Relaxed structures: W2Si3Ge

A uniaxial stress strained W2Si3Ge along [100]. Positive strain is tensile. Indices refer to the conventional cell of the ordered crystal (Amm2). On the tetragonal axes of the simpler crystal in which Ge and Si aren't told apart, [100] is of the type <110>. The atoms and the rest of the lattice relaxed, so that the only stress is the imposed one.

W2Si3Ge (Amm2), relaxed in r2SCAN (VASP):
{"group": "Amm2", "cell": {"a": 4.585, "b": 4.585, "c": 7.896}, "sites": [["Ge", "2a", 0, 0, 0.3337], ["Si", "2a", 0, 0, 0.6649], ["Si", "2b", 0.5, 0, 0.1623], ["Si", "2b", 0.5, 0, 0.836], ["W", "2a", 0, 0, 0.9993], ["W", "2b", 0.5, 0, 0.5038]]}

W2Si3Ge (Amm2), relaxed in AM05 (VASP):
{"group": "Amm2", "cell": {"a": 4.552, "b": 4.553, "c": 7.895}, "sites": [["Ge", "2a", 0, 0, 0.6667], ["Si", "2a", 0, 0, 0.3345], ["Si", "2b", 0.5, 0, 0.1647], ["Si", "2b", 0.5, 0, 0.8372], ["W", "2a", 0, 0, 0.0007], ["W", "2b", 0.5, 0, 0.4962]]}

W2Si3Ge (Amm2), -2.4% uniaxial strain along [100], relaxed in r2SCAN (VASP):
{"group": "Amm2", "cell": {"a": 4.475, "b": 4.597, "c": 7.931}, "sites": [["Ge", "2a", 0, 0, 0.3333], ["Si", "2a", 0, 0, 0.6653], ["Si", "2b", 0.5, 0, 0.1623], ["Si", "2b", 0.5, 0, 0.8356], ["W", "2a", 0, 0, 0.999], ["W", "2b", 0.5, 0, 0.5045]]}

W2Si3Ge (Amm2), -2.4% uniaxial strain along [100], relaxed in PBEsol (GPAW):
{"group": "Amm2", "cell": {"a": 4.462, "b": 4.584, "c": 7.958}, "sites": [["Ge", "2a", 0, 0, 0.667], ["Si", "2a", 0, 0, 0.3344], ["Si", "2b", 0.5, 0, 0.1649], ["Si", "2b", 0.5, 0, 0.8373], ["W", "2a", 0, 0, 0.0011], ["W", "2b", 0.5, 0, 0.4954]]}

W2Si3Ge (Amm2), -1.2% uniaxial strain along [100], relaxed in r2SCAN (VASP):
{"group": "Amm2", "cell": {"a": 4.53, "b": 4.591, "c": 7.912}, "sites": [["Ge", "2a", 0, 0, 0.3335], ["Si", "2a", 0, 0, 0.6651], ["Si", "2b", 0.5, 0, 0.1623], ["Si", "2b", 0.5, 0, 0.8358], ["W", "2a", 0, 0, 0.9992], ["W", "2b", 0.5, 0, 0.5041]]}

W2Si3Ge (Amm2), -1.2% uniaxial strain along [100], relaxed in PBEsol (GPAW):
{"group": "Amm2", "cell": {"a": 4.517, "b": 4.578, "c": 7.936}, "sites": [["Ge", "2a", 0, 0, 0.6668], ["Si", "2a", 0, 0, 0.3346], ["Si", "2b", 0.5, 0, 0.1647], ["Si", "2b", 0.5, 0, 0.8372], ["W", "2a", 0, 0, 0.0009], ["W", "2b", 0.5, 0, 0.4959]]}

W2Si3Ge (Amm2), +1.2% uniaxial strain along [100], relaxed in r2SCAN (VASP):
{"group": "Amm2", "cell": {"a": 4.64, "b": 4.579, "c": 7.881}, "sites": [["Ge", "2a", 0, 0, 0.3338], ["Si", "2a", 0, 0, 0.6648], ["Si", "2b", 0.5, 0, 0.1623], ["Si", "2b", 0.5, 0, 0.8361], ["W", "2a", 0, 0, 0.9995], ["W", "2b", 0.5, 0, 0.5035]]}

W2Si3Ge (Amm2), +1.2% uniaxial strain along [100], relaxed in PBEsol (GPAW):
{"group": "Amm2", "cell": {"a": 4.626, "b": 4.567, "c": 7.901}, "sites": [["Ge", "2a", 0, 0, 0.3335], ["Si", "2a", 0, 0, 0.6651], ["Si", "2b", 0.5, 0, 0.1628], ["Si", "2b", 0.5, 0, 0.8357], ["W", "2a", 0, 0, 0.9994], ["W", "2b", 0.5, 0, 0.5035]]}

W2Si3Ge (Amm2), +2.4% uniaxial strain along [100], relaxed in r2SCAN (VASP):
{"group": "Amm2", "cell": {"a": 4.695, "b": 4.573, "c": 7.868}, "sites": [["Ge", "2a", 0, 0, 0.334], ["Si", "2a", 0, 0, 0.6646], ["Si", "2b", 0.5, 0, 0.1623], ["Si", "2b", 0.5, 0, 0.8363], ["W", "2a", 0, 0, 0.9996], ["W", "2b", 0.5, 0, 0.5033]]}

W2Si3Ge (Amm2), +2.4% uniaxial strain along [100], relaxed in PBEsol (GPAW):
{"group": "Amm2", "cell": {"a": 4.681, "b": 4.561, "c": 7.887}, "sites": [["Ge", "2a", 0, 0, 0.3336], ["Si", "2a", 0, 0, 0.665], ["Si", "2b", 0.5, 0, 0.1628], ["Si", "2b", 0.5, 0, 0.8358], ["W", "2a", 0, 0, 0.9995], ["W", "2b", 0.5, 0, 0.5032]]}

W2Si3Ge (Amm2), +2.4% uniaxial strain along [100], relaxed in AM05 (VASP):
{"group": "Amm2", "cell": {"a": 4.661, "b": 4.542, "c": 7.864}, "sites": [["Ge", "2a", 0, 0, 0.3335], ["Si", "2a", 0, 0, 0.6652], ["Si", "2b", 0.5, 0, 0.1629], ["Si", "2b", 0.5, 0, 0.8355], ["W", "2a", 0, 0, 0.9996], ["W", "2b", 0.5, 0, 0.5033]]}

W2Si3Ge (Amm2), +2.4% uniaxial strain along [100], other dimensions held, relaxed in r2SCAN (VASP):
{"group": "Amm2", "cell": {"a": 4.695, "b": 4.585, "c": 7.896}, "sites": [["Ge", "2a", 0, 0, 0.3341], ["Si", "2a", 0, 0, 0.6645], ["Si", "2b", 0.5, 0, 0.1621], ["Si", "2b", 0.5, 0, 0.8364], ["W", "2a", 0, 0, 0.9996], ["W", "2b", 0.5, 0, 0.5034]]}

W2Si3Ge (Amm2), +2.4% uniaxial strain along [100], other dimensions held, relaxed in PBEsol (GPAW):
{"group": "Amm2", "cell": {"a": 4.681, "b": 4.572, "c": 7.917}, "sites": [["Ge", "2a", 0, 0, 0.3337], ["Si", "2a", 0, 0, 0.6648], ["Si", "2b", 0.5, 0, 0.1626], ["Si", "2b", 0.5, 0, 0.8359], ["W", "2a", 0, 0, 0.9995], ["W", "2b", 0.5, 0, 0.5034]]}
